Relaxed structures: Zn2PBr

One point defect at a time was put into Zn2PBr: Br-on-P antisite; H interstitial. The perfect cell has 32 atoms. Its lattice was held, and the atoms relaxed.

A neutral Br-on-P antisite in Zn2PBr (I-42d), 32-atom cell, relaxed in r2SCAN:
{"group": "I-4", "cell": {"a": 8.068, "c": 23.032}, "sites": [["Br", "2d", 0, 0.5, 0.75], ["Br", "4e", 0, 0, 0.2495], ["Br", "4f", 0, 0.5, 0.5021], ["Br", "8g", 0.2343, 0.2572, 0.1229], ["P", "2a", 0, 0, 0], ["P", "2b", 0, 0, 0.5], ["P", "2c", 0, 0.5, 0.25], ["P", "8g", 0.2437, 0.2537, 0.8759], ["Zn", "8g", 0.0092, 0.7518, 0.6775], ["Zn", "8g", 0.0295, 0.2166, 0.9383], ["Zn", "8g", 0.0442, 0.2193, 0.4403], ["Zn", "8g", 0.0472, 0.7124, 0.1883]]}

A neutral Br-on-P antisite in Zn2PBr (I-42d), 32-atom cell, relaxed in PBEsol:
{"group": "I-4", "cell": {"a": 7.997, "c": 22.906}, "sites": [["Br", "2d", 0, 0.5, 0.75], ["Br", "4e", 0, 0, 0.2496], ["Br", "4f", 0, 0.5, 0.5016], ["Br", "8g", 0.2348, 0.2583, 0.1229], ["P", "2a", 0, 0, 0], ["P", "2b", 0, 0, 0.5], ["P", "2c", 0, 0.5, 0.25], ["P", "8g", 0.2418, 0.2528, 0.8758], ["Zn", "8g", 0.0097, 0.7523, 0.6778], ["Zn", "8g", 0.0257, 0.2194, 0.9386], ["Zn", "8g", 0.0433, 0.2205, 0.44], ["Zn", "8g", 0.0438, 0.7149, 0.1882]]}

A neutral H interstitial in Zn2PBr (I-42d), 32-atom cell, spin-polarized, relaxed in r2SCAN:
33
Lattice="5.7051 -5.7051 0 -5.7051 -5.7051 0 -5.7051 0 -11.5161" pbc="T T T"
Br -8.527 -8.568 -11.514
P -5.861 -5.434 -11.422
Zn -4.641 -1.503 -10.157
Zn -4.873 -6.993 -10.108
Zn -0.972 -4.347 -10.035
Zn -7.027 -4.099 -9.935
H -2.336 -8.956 -8.904
P -5.615 -8.577 -8.67
Br -8.57 -6.035 -8.593
Br -2.816 -5.703 -8.644
P -5.563 -2.811 -8.517
Zn -3.68 -9.325 -7.732
Zn -4.185 -4.073 -7.177
Zn -7.028 -7.705 -7.116
Zn -1.092 -7.415 -6.923
P -2.743 -8.513 -5.81
Br -5.702 -5.754 -5.763
Br 0.069 -5.604 -5.655
P -2.864 -2.9 -5.714
Zn -3.875 -7.145 -4.383
Zn -1.885 -9.935 -4.273
Zn 1.797 -7.116 -4.328
Zn -1.82 -4.321 -4.268
P -2.919 -5.731 -2.873
P 2.774 -5.668 -2.86
Br -0.04 -2.816 -2.91
Br -0.058 -8.517 -2.843
Zn -4.376 -4.644 -1.497
Zn 1.324 -4.604 -1.445
Zn -1.507 -1.009 -1.434
Zn -1.528 -6.615 -1.319
Br 2.649 -8.43 -0.176
P -0.015 -0.051 -0.016

A neutral H interstitial in Zn2PBr (I-42d), 32-atom cell, spin-polarized, relaxed in PBEsol:
33
Lattice="5.6545 -5.6545 0 -5.6545 -5.6545 0 -5.6545 0 -11.4531" pbc="T T T"
Br -8.44 -8.502 -11.451
P -5.803 -5.389 -11.359
Zn -4.584 -1.497 -10.101
Zn -4.794 -6.933 -10.05
Zn -0.994 -4.306 -9.988
Zn -6.984 -4.073 -9.874
H -2.347 -8.85 -8.835
P -5.583 -8.5 -8.621
Br -8.48 -5.967 -8.554
Br -2.787 -5.676 -8.589
P -5.531 -2.801 -8.489
Zn -3.675 -9.266 -7.663
Zn -6.979 -7.603 -7.075
Zn -4.155 -4.039 -7.146
Zn -1.108 -7.322 -6.924
P -2.72 -8.431 -5.772
Br -5.662 -5.697 -5.721
P -2.847 -2.873 -5.68
Br 0.082 -5.538 -5.646
Zn -1.838 -9.859 -4.261
Zn -3.871 -7.085 -4.348
Zn 1.746 -7.055 -4.299
Zn -1.775 -4.293 -4.261
P -2.883 -5.68 -2.857
Br -0.038 -2.789 -2.896
Br -0.054 -8.432 -2.82
P 2.752 -5.621 -2.847
Zn -4.317 -4.58 -1.477
Zn 1.327 -4.544 -1.428
Zn -1.477 -1.023 -1.438
Zn -1.487 -6.59 -1.326
Br 2.639 -8.358 -0.148
P -0.007 -0.048 -0.017
